Crystal record: ZnCuSn6O8 (I4mm)

ZnCuSn6O8 was modelled from CdSn3O4 (P4mm; itself made from SnO by substitution) by replacing Cd by Cu, then replacing 50% of the Cu by Zn in an ordered pattern.

How was it computed?
rev-vdW-DF2: plane-wave DFT (VASP), gave the structure
r2SCAN+rVV10: meta-GGA DFT (VASP), at the rev-vdW-DF2 geometry

Computing times, on virtual CPUs of a shared server
Method | k-points | One run
rev-vdW-DF2 (VASP) | 6×6×6 | 4.3 min on 16 CPUs
r2SCAN+rVV10 (VASP) | 6×6×6 | 24 min on 12 CPUs
One run is the wall time to compute the 16-atom cell from scratch, at fixed geometry with those k-points, plus any analysis of its bands, orbitals and charges, which differs between methods.

The density of states is a broadened average over interpolated bands, and can be 20% or more from the value at the Fermi level itself. rev-vdW-DF2 often misses the gap of magnetic compounds like this one. The spins were started parallel, and another order may lie lower.

What does the calculation predict?
Method | Formation energy (eV/atom) | Spin moment per atom (μB) | Volume per atom (Å³) | Density of states within 0.4 eV of E_F (states/eV per atom)
rev-vdW-DF2 | −1.279 | 0.02 | 17.26 | 0.15
r2SCAN+rVV10 | n/a | 0.06 | n/a | 0.07

It has no band gap in rev-vdW-DF2, and the states at the Fermi level are mainly Cu d and O p.

What is known of its stability?
Its rev-vdW-DF2 energy of mixing from CuSn3O4 and ZnSn3O4 in the P4mm structure is +7 meV/atom.

Where are the atoms?
The crystal is tetragonal (I4mm). Its primitive cell in extended XYZ format, in Å:
16
Lattice="-3.8543 0 -3.8543 3.8543 0 -3.8543 0 -9.2968 3.8543" pbc="T T T"
O 0 -0.016 -5.781
O 0 -0.016 -1.927
O 1.927 -0.016 -3.854
O -1.927 -0.016 -3.854
O 0 -4.459 -5.776
O 0 -4.459 -1.933
O 1.922 -4.459 -3.854
O -1.922 -4.459 -3.854
Zn 0 -3.923 0
Cu 0 -4.114 -3.854
Sn 0 -8.144 0
Sn 0 -8.143 -3.854
Sn 1.927 -5.601 -1.927
Sn -1.927 -5.601 -1.927
Sn 1.927 -1.178 -1.927
Sn -1.927 -1.178 -1.927